Relaxed structures: MgVI4

In MgVI4, a fraction x of the I atoms was replaced by Br. Every composition used one cell of 12 atoms with 8 of these sites, and the atoms and the lattice relaxed.

MgVI4 (P2/m), spin-polarized, relaxed in r2SCAN+D3(BJ)-ATM:
{"group": "P2/m", "cell": {"a": 6.859, "b": 4.123, "c": 7.122, "beta": 90.0}, "sites": [["I", "2m", 0.2353, 0, 0.3387], ["I", "2n", 0.2409, 0.5, 0.828], ["Mg", "1a", 0, 0, 0], ["V", "1f", 0, 0.5, 0.5]]}

MgVI4 (P2/m), spin-polarized, relaxed in HSE06+D3(BJ):
{"group": "P2/m", "cell": {"a": 6.588, "b": 4.056, "c": 7.004, "beta": 90.03}, "sites": [["I", "2m", 0.2446, 0, 0.338], ["I", "2n", 0.25, 0.5, 0.829], ["Mg", "1a", 0, 0, 0], ["V", "1f", 0, 0.5, 0.5]]}

MgVI3Br (C2/m), spin-polarized, relaxed in rVV10:
{"group": "C2/m", "cell": {"a": 13.349, "b": 8.165, "c": 9.603, "beta": 132.82}, "sites": [["Br", "4i", 0.2324, 0, 0.177], ["I", "4i", 0.212, 0.5, 0.1772], ["I", "8j", 0.0421, 0.2481, 0.3352], ["Mg", "4e", 0.25, 0.25, 0], ["V", "2c", 0, 0, 0.5], ["V", "2d", 0, 0.5, 0.5]]}

MgVI3Br (C2/m), spin-polarized, relaxed in HSE06+D3(BJ):
{"group": "C2/m", "cell": {"a": 13.119, "b": 7.97, "c": 9.415, "beta": 133.06}, "sites": [["Br", "4i", 0.2302, 0, 0.1744], ["I", "4i", 0.2104, 0.5, 0.1749], ["I", "8j", 0.0426, 0.248, 0.3333], ["Mg", "4e", 0.25, 0.25, 0], ["V", "2c", 0, 0, 0.5], ["V", "2d", 0, 0.5, 0.5]]}

Mg2V2I3Br5 (Cm), spin-polarized, not the ground state, relaxed in rVV10:
{"group": "Cm", "cell": {"a": 12.959, "b": 7.949, "c": 9.153, "beta": 131.86}, "sites": [["Br", "2a", 0.22, 0.5, 0.6724], ["Br", "4b", 0.0205, 0.2505, 0.8179], ["Br", "4b", 0.4778, 0.2497, 0.1824], ["I", "2a", 0.2039, 0, 0.6751], ["I", "2a", 0.2934, 0, 0.3287], ["I", "2a", 0.2939, 0.5, 0.3251], ["Mg", "2a", 0.4941, 0.5, 0.9939], ["Mg", "2a", 0.4987, 0, 0.9998], ["V", "4b", 0.2497, 0.2527, 0.5021]]}

Mg2V2I3Br5 (Cm), spin-polarized, not the ground state, relaxed in r2SCAN+D3(BJ)-ATM:
{"group": "Cm", "cell": {"a": 13.258, "b": 7.868, "c": 9.183, "beta": 132.64}, "sites": [["Br", "2a", 0.2249, 0.5, 0.6744], ["Br", "4b", 0.0161, 0.2506, 0.8175], ["Br", "4b", 0.4819, 0.2495, 0.183], ["I", "2a", 0.2076, 0, 0.6769], ["I", "2a", 0.2888, 0, 0.3256], ["I", "2a", 0.2902, 0.5, 0.3232], ["Mg", "2a", 0.4946, 0.5, 0.9946], ["Mg", "2a", 0.4986, 0, 0], ["V", "4b", 0.2497, 0.2527, 0.5021]]}

Mg2V2I3Br5 (Cm), spin-polarized, not the ground state, relaxed in HSE06+D3(BJ):
{"group": "Cm", "cell": {"a": 12.763, "b": 7.773, "c": 9.011, "beta": 132.25}, "sites": [["Br", "2a", 0.2196, 0.5, 0.6736], ["Br", "4b", 0.0223, 0.2507, 0.8205], ["Br", "4b", 0.4758, 0.25, 0.1791], ["I", "2a", 0.2032, 0, 0.676], ["I", "2a", 0.2942, 0, 0.3279], ["I", "2a", 0.2944, 0.5, 0.3244], ["Mg", "2a", 0.4951, 0.5, 0.9947], ["Mg", "2a", 0.4988, 0, 0.9996], ["V", "4b", 0.2493, 0.2529, 0.5023]]}

Mg2V2IBr7 (Cm), spin-polarized, not the ground state, relaxed in rVV10:
{"group": "Cm", "cell": {"a": 12.549, "b": 7.79, "c": 9.156, "beta": 132.85}, "sites": [["Br", "2a", 0.212, 0.5, 0.6663], ["Br", "2a", 0.2126, 0, 0.6636], ["Br", "2a", 0.2847, 0.5, 0.3375], ["Br", "4b", 0.0324, 0.2498, 0.8278], ["Br", "4b", 0.4658, 0.2513, 0.1712], ["I", "2a", 0.3024, 0, 0.3369], ["Mg", "2a", 0.4946, 0.5, 0.9938], ["Mg", "2a", 0.4987, 0, 0.9994], ["V", "4b", 0.2493, 0.2523, 0.5021]]}

Mg2V2IBr7 (Cm), spin-polarized, not the ground state, relaxed in HSE06+D3(BJ):
{"group": "Cm", "cell": {"a": 12.39, "b": 7.622, "c": 9.012, "beta": 133.13}, "sites": [["Br", "2a", 0.2122, 0.5, 0.6678], ["Br", "2a", 0.2125, 0, 0.6652], ["Br", "2a", 0.2846, 0.5, 0.336], ["Br", "4b", 0.0332, 0.25, 0.8295], ["Br", "4b", 0.4647, 0.2514, 0.1689], ["I", "2a", 0.3026, 0, 0.3357], ["Mg", "2a", 0.4955, 0.5, 0.9945], ["Mg", "2a", 0.4988, 0, 0.9994], ["V", "4b", 0.249, 0.2525, 0.5023]]}

MgVBr4 (P2/m), spin-polarized, relaxed in r2SCAN+D3(BJ):
{"group": "P2/m", "cell": {"a": 6.216, "b": 3.811, "c": 6.572, "beta": 90.09}, "sites": [["Br", "2m", 0.2376, 0, 0.6638], ["Br", "2n", 0.2404, 0.5, 0.1694], ["Mg", "1a", 0, 0, 0], ["V", "1f", 0, 0.5, 0.5]]}

MgVBr4 (P2/m), spin-polarized, relaxed in rVV10:
{"group": "P2/m", "cell": {"a": 6.144, "b": 3.859, "c": 6.643, "beta": 90.12}, "sites": [["Br", "2m", 0.2419, 0, 0.6629], ["Br", "2n", 0.2459, 0.5, 0.1704], ["Mg", "1a", 0, 0, 0], ["V", "1f", 0, 0.5, 0.5]]}

MgVBr4 (P2/m), spin-polarized, relaxed in r2SCAN+D3(BJ)-ATM:
{"group": "P2/m", "cell": {"a": 6.26, "b": 3.816, "c": 6.58, "beta": 90.09}, "sites": [["Br", "2m", 0.236, 0, 0.6638], ["Br", "2n", 0.2387, 0.5, 0.1695], ["Mg", "1a", 0, 0, 0], ["V", "1f", 0, 0.5, 0.5]]}

MgVBr4 (P2/m), spin-polarized, relaxed in HSE06+D3(BJ):
{"group": "P2/m", "cell": {"a": 6.077, "b": 3.777, "c": 6.513, "beta": 90.08}, "sites": [["Br", "2m", 0.2429, 0, 0.6645], ["Br", "2n", 0.2454, 0.5, 0.1687], ["Mg", "1a", 0, 0, 0], ["V", "1f", 0, 0.5, 0.5]]}
